Relaxed structures: LiSbTe2

In LiSbTe2, every Li atom was replaced by Na or K. Each began in the structure of LiSbTe2, and the atoms and the lattice relaxed within its symmetry.

LiSbTe2 (P4mm), relaxed in sX-LDA (VASP):
{"group": "P4mm", "cell": {"a": 4.193, "c": 6.189}, "sites": [["Li", "1a", 0, 0, 0.9995], ["Sb", "1b", 0.5, 0.5, 0.4523], ["Te", "1a", 0, 0, 0.534], ["Te", "1b", 0.5, 0.5, 0.0178]]}

NaSbTe2 (P4mm), unstable to distortion according to a learned potential, relaxed in sX-LDA (VASP):
{"group": "P4mm", "cell": {"a": 4.306, "c": 6.424}, "sites": [["Na", "1a", 0, 0, 0.0121], ["Sb", "1b", 0.5, 0.5, 0.4439], ["Te", "1a", 0, 0, 0.521], ["Te", "1b", 0.5, 0.5, 0.0266]]}

KSbTe2 (P4mm), unstable to distortion according to a learned potential, relaxed in PBEsol (Quantum ESPRESSO) (doubtful: two programs disagree under PBEsol):
{"group": "P4mm", "cell": {"a": 4.405, "c": 7.868}, "sites": [["K", "1a", 0, 0, 0.9535], ["Sb", "1b", 0.5, 0.5, 0.4423], ["Te", "1a", 0, 0, 0.5066], ["Te", "1b", 0.5, 0.5, 0.1012]]}

KSbTe2 (P4mm), unstable to distortion according to a learned potential, relaxed in sX-LDA (VASP):
{"group": "P4mm", "cell": {"a": 4.37, "c": 7.721}, "sites": [["K", "1a", 0, 0, 0.9537], ["Sb", "1b", 0.5, 0.5, 0.4432], ["Te", "1a", 0, 0, 0.5044], ["Te", "1b", 0.5, 0.5, 0.1023]]}
